Relaxed structures: In2TeS

Biaxial strain was applied to In2TeS in the (001) plane. Positive strain is tensile. Indices refer to the conventional cell of the ordered crystal (Fmmm). The atoms and the rest of the lattice relaxed, so that the only stress is the imposed one.

In2TeS (Fmmm), unstable to distortion according to a learned potential, relaxed in rSCAN (VASP):
{"group": "Fmmm", "cell": {"a": 6.976, "b": 11.756, "c": 11.787}, "sites": [["In", "8f", 0.25, 0.25, 0.25], ["In", "8g", 0.2341, 0, 0.5], ["S", "8i", 0, 0, 0.3393], ["Te", "8h", 0, 0.1801, 0]]}

In2TeS (Fmmm), -1% biaxial strain in the (001) plane, relaxed in r2SCAN (VASP):
{"group": "Fmmm", "cell": {"a": 6.915, "b": 11.631, "c": 11.855}, "sites": [["In", "8f", 0.25, 0.25, 0.25], ["In", "8g", 0.2344, 0, 0.5], ["S", "8i", 0, 0, 0.339], ["Te", "8h", 0, 0.1824, 0]]}

In2TeS (Fmmm), -1% biaxial strain in the (001) plane, relaxed in PBEsol (VASP):
{"group": "Fmmm", "cell": {"a": 6.814, "b": 11.227, "c": 11.589}, "sites": [["In", "8f", 0.25, 0.25, 0.25], ["In", "8g", 0.2345, 0, 0.5], ["S", "8i", 0, 0, 0.3333], ["Te", "8h", 0, 0.1899, 0]]}

In2TeS (Fmmm), -0.5% biaxial strain in the (001) plane, relaxed in r2SCAN (VASP):
{"group": "Fmmm", "cell": {"a": 6.95, "b": 11.69, "c": 11.813}, "sites": [["In", "8f", 0.25, 0.25, 0.25], ["In", "8g", 0.2342, 0, 0.5], ["S", "8i", 0, 0, 0.339], ["Te", "8h", 0, 0.1813, 0]]}

In2TeS (Fmmm), -0.5% biaxial strain in the (001) plane, relaxed in PBEsol (VASP):
{"group": "Fmmm", "cell": {"a": 6.849, "b": 11.284, "c": 11.543}, "sites": [["In", "8f", 0.25, 0.25, 0.25], ["In", "8g", 0.2343, 0, 0.5], ["S", "8i", 0, 0, 0.3332], ["Te", "8h", 0, 0.1888, 0]]}

In2TeS (Fmmm), +0.5% biaxial strain in the (001) plane, relaxed in r2SCAN (VASP):
{"group": "Fmmm", "cell": {"a": 7.02, "b": 11.729, "c": 11.807}, "sites": [["In", "8f", 0.25, 0.25, 0.25], ["In", "8g", 0.2339, 0, 0.5], ["S", "8h", 0, 0.1613, 0.5], ["Te", "8i", 0, 0, 0.1791]]}

In2TeS (Fmmm), +0.5% biaxial strain in the (001) plane, relaxed in PBEsol (VASP):
{"group": "Fmmm", "cell": {"a": 6.918, "b": 11.397, "c": 11.454}, "sites": [["In", "8f", 0.25, 0.25, 0.25], ["In", "8g", 0.2341, 0, 0.5], ["S", "8i", 0, 0, 0.3329], ["Te", "8h", 0, 0.1865, 0]]}

In2TeS (Fmmm), +1% biaxial strain in the (001) plane, relaxed in r2SCAN (VASP):
{"group": "Fmmm", "cell": {"a": 7.055, "b": 11.685, "c": 11.866}, "sites": [["In", "8f", 0.25, 0.25, 0.25], ["In", "8g", 0.2337, 0, 0.5], ["S", "8h", 0, 0.1614, 0.5], ["Te", "8i", 0, 0, 0.178]]}

In2TeS (Fmmm), +1% biaxial strain in the (001) plane, relaxed in PBEsol (VASP):
{"group": "Fmmm", "cell": {"a": 6.952, "b": 11.404, "c": 11.454}, "sites": [["In", "8f", 0.25, 0.25, 0.25], ["In", "8g", 0.2339, 0, 0.5], ["S", "8h", 0, 0.1673, 0.5], ["Te", "8i", 0, 0, 0.1855]]}

In2TeS (Fmmm), +1% biaxial strain in the (001) plane, relaxed in rSCAN (VASP):
{"group": "Fmmm", "cell": {"a": 7.045, "b": 11.706, "c": 11.873}, "sites": [["In", "8f", 0.25, 0.25, 0.25], ["In", "8g", 0.2335, 0, 0.5], ["S", "8h", 0, 0.1609, 0.5], ["Te", "8i", 0, 0, 0.1778]]}

In2TeS (Fmmm), +1% biaxial strain in the (001) plane, other dimensions held, relaxed in r2SCAN (VASP):
{"group": "Fmmm", "cell": {"a": 7.055, "b": 11.77, "c": 11.866}, "sites": [["In", "8f", 0.25, 0.25, 0.25], ["In", "8g", 0.2337, 0, 0.5], ["S", "8h", 0, 0.1604, 0.5], ["Te", "8i", 0, 0, 0.1781]]}

In2TeS (Fmmm), +1% biaxial strain in the (001) plane, other dimensions held, relaxed in PBEsol (VASP):
{"group": "Fmmm", "cell": {"a": 6.952, "b": 11.454, "c": 11.502}, "sites": [["In", "8f", 0.25, 0.25, 0.25], ["In", "8g", 0.2339, 0, 0.5], ["S", "8i", 0, 0, 0.334], ["Te", "8h", 0, 0.1855, 0]]}
